Relaxed structures: Cu4IBr3

One point defect at a time was put into Cu4IBr3: Cu vacancy; Br vacancy. The perfect cell has 32 atoms. Its lattice was held, and the atoms relaxed.

Cu4IBr3 (P-43m), relaxed in PBEsol (GPAW):
{"group": "P-43m", "cell": {"a": 5.706}, "sites": [["Br", "3c", 0, 0.5, 0.5], ["Cu", "4e", 0.2582, 0.2582, 0.2582], ["I", "1a", 0, 0, 0]]}

A neutral Cu vacancy in Cu4IBr3 (P-43m), 32-atom cell, relaxed in PBEsol (GPAW):
{"group": "R3m", "cell": {"a": 16.139, "c": 9.883}, "sites": [["Br", "9b", 0.0831, 0.1663, 0.9197], ["Br", "9b", 0.1653, 0.0827, 0.5826], ["Br", "18c", 0.0003, 0.2496, 0.2503], ["Cu", "9b", 0.0811, 0.1622, 0.6767], ["Cu", "9b", 0.1654, 0.0827, 0.3343], ["Cu", "9b", 0.1673, 0.3345, 0.3254], ["Cu", "18c", 0.0076, 0.2523, 0.0008], ["I", "3a", 0, 0, 0.2311], ["I", "9b", 0.1668, 0.3335, 0.5843]]}

A neutral Br vacancy in Cu4IBr3 (P-43m), 32-atom cell, relaxed in PBEsol (GPAW):
{"group": "I-42m", "cell": {"a": 11.412, "c": 11.412}, "sites": [["Br", "2b", 0, 0, 0.5], ["Br", "4c", 0, 0.5, 0], ["Br", "16j", 0.0018, 0.2451, 0.2471], ["Cu", "8i", 0.0769, 0.0769, 0.0742], ["Cu", "8i", 0.1266, 0.1266, 0.6272], ["Cu", "16j", 0.1219, 0.3761, 0.3675], ["I", "8i", 0.2381, 0.2381, 0.0043]]}
